Trigonal ZnHfO3 from first principles

This crystal was derived from ZnTiO3 (R3c) by replacing Ti by Hf.

Method
Structure relaxed by PBE in the program VASP. Also run on that structure: the hybrid HSE06 (VASP). Relaxed separately: the machine-learned potential SevenNet-l3i5.

Computing times, on virtual CPUs of a shared server
Method | k-points | One run
PBE (VASP) | 6×6×6 | 2.4 min on 1 CPU
HSE06 (VASP) | 3×3×3 | 6 min on 4 CPUs
SevenNet-l3i5 | n/a | under 1 s on 1 CPU
One run is the wall time to compute the 10-atom cell from scratch, at fixed geometry with those k-points, plus any analysis of its bands, orbitals and charges, which differs between methods.

Structure
data_ZnHfO3
_symmetry_space_group_name_H-M 'R3c'
_symmetry_Int_Tables_number 161
_cell_length_a 5.329
_cell_length_b 5.329
_cell_length_c 14.461
_cell_angle_alpha 90
_cell_angle_beta 90
_cell_angle_gamma 120
loop_
_atom_site_label
_atom_site_fract_x
_atom_site_fract_y
_atom_site_fract_z
O1 0.3685 0.0161 0.234
Hf1 0 0 0.4947
Zn1 0 0 0.2737

Hf has 6 O at 2.06 to 2.13 Å; Zn has 6 O at 2.01 to 2.46 Å.

Properties
Property | Method and value
Band gap (eV) | PBE gives 3.40, HSE06 gives 5.16
Formation energy (eV/atom) | PBE gives −2.646, SevenNet-l3i5 gives −2.640
Volume per atom (Å³) | PBE gives 11.86, SevenNet-l3i5 gives 11.89
Bulk modulus (GPa) | SevenNet-l3i5 gives 146
Harmonic-mean electron mass (m_e) | PBE gives 0.388

In PBE the gap is direct; the valence edge is mainly O p; the conduction edge is mainly Zn s and O s.

Stability
At 0 K, SevenNet-l3i5 finds no imaginary vibration in a supercell of 80 atoms.